Relaxed structures: HfCoGa5

Biaxial strain was applied to HfCoGa5 in the (001) plane. Positive strain is tensile. Indices refer to the conventional cell of the ordered crystal (P4/mmm). The atoms and the rest of the lattice relaxed, so that the only stress is the imposed one.

HfCoGa5 (P4/mmm), relaxed in optB86b-vdW (VASP):
{"group": "P4/mmm", "cell": {"a": 4.104, "c": 6.559}, "sites": [["Co", "1b", 0, 0, 0.5], ["Ga", "1c", 0.5, 0.5, 0], ["Ga", "4i", 0, 0.5, 0.3031], ["Hf", "1a", 0, 0, 0]]}

HfCoGa5 (P4/mmm), relaxed in optB88-vdW (SIESTA):
{"group": "P4/mmm", "cell": {"a": 4.162, "c": 6.629}, "sites": [["Co", "1b", 0, 0, 0.5], ["Ga", "1c", 0.5, 0.5, 0], ["Ga", "4i", 0, 0.5, 0.3024], ["Hf", "1a", 0, 0, 0]]}

HfCoGa5 (P4/mmm), -0.5% biaxial strain in the (001) plane, relaxed in PBE (GPAW):
{"group": "P4/mmm", "cell": {"a": 4.133, "c": 6.656}, "sites": [["Co", "1b", 0, 0, 0.5], ["Ga", "1c", 0.5, 0.5, 0], ["Ga", "4i", 0, 0.5, 0.3033], ["Hf", "1a", 0, 0, 0]]}

HfCoGa5 (P4/mmm), -0.5% biaxial strain in the (001) plane, relaxed in optB88-vdW (SIESTA):
{"group": "P4/mmm", "cell": {"a": 4.141, "c": 6.654}, "sites": [["Co", "1b", 0, 0, 0.5], ["Ga", "1c", 0.5, 0.5, 0], ["Ga", "4i", 0, 0.5, 0.3025], ["Hf", "1a", 0, 0, 0]]}

HfCoGa5 (P4/mmm), +0.5% biaxial strain in the (001) plane, relaxed in PBE (GPAW):
{"group": "P4/mmm", "cell": {"a": 4.174, "c": 6.606}, "sites": [["Co", "1b", 0, 0, 0.5], ["Ga", "1c", 0.5, 0.5, 0], ["Ga", "4i", 0, 0.5, 0.3031], ["Hf", "1a", 0, 0, 0]]}

HfCoGa5 (P4/mmm), +0.5% biaxial strain in the (001) plane, relaxed in optB88-vdW (SIESTA):
{"group": "P4/mmm", "cell": {"a": 4.183, "c": 6.605}, "sites": [["Co", "1b", 0, 0, 0.5], ["Ga", "1c", 0.5, 0.5, 0], ["Ga", "4i", 0, 0.5, 0.3023], ["Hf", "1a", 0, 0, 0]]}

HfCoGa5 (P4/mmm), +1% biaxial strain in the (001) plane, relaxed in PBE (GPAW):
{"group": "P4/mmm", "cell": {"a": 4.195, "c": 6.583}, "sites": [["Co", "1b", 0, 0, 0.5], ["Ga", "1c", 0.5, 0.5, 0], ["Ga", "4i", 0, 0.5, 0.3029], ["Hf", "1a", 0, 0, 0]]}

HfCoGa5 (P4/mmm), +1% biaxial strain in the (001) plane, relaxed in optB86b-vdW (VASP):
{"group": "P4/mmm", "cell": {"a": 4.145, "c": 6.511}, "sites": [["Co", "1b", 0, 0, 0.5], ["Ga", "1c", 0.5, 0.5, 0], ["Ga", "4i", 0, 0.5, 0.3029], ["Hf", "1a", 0, 0, 0]]}

HfCoGa5 (P4/mmm), +1% biaxial strain in the (001) plane, relaxed in optB88-vdW (SIESTA):
{"group": "P4/mmm", "cell": {"a": 4.204, "c": 6.58}, "sites": [["Co", "1b", 0, 0, 0.5], ["Ga", "1c", 0.5, 0.5, 0], ["Ga", "4i", 0, 0.5, 0.3022], ["Hf", "1a", 0, 0, 0]]}

HfCoGa5 (P4/mmm), +1% biaxial strain in the (001) plane, other dimensions held, relaxed in PBE (GPAW):
{"group": "P4/mmm", "cell": {"a": 4.195, "c": 6.63}, "sites": [["Co", "1b", 0, 0, 0.5], ["Ga", "1c", 0.5, 0.5, 0], ["Ga", "4i", 0, 0.5, 0.3033], ["Hf", "1a", 0, 0, 0]]}

HfCoGa5 (P4/mmm), +1% biaxial strain in the (001) plane, other dimensions held, relaxed in optB88-vdW (SIESTA):
{"group": "P4/mmm", "cell": {"a": 4.204, "c": 6.629}, "sites": [["Co", "1b", 0, 0, 0.5], ["Ga", "1c", 0.5, 0.5, 0], ["Ga", "4i", 0, 0.5, 0.3027], ["Hf", "1a", 0, 0, 0]]}
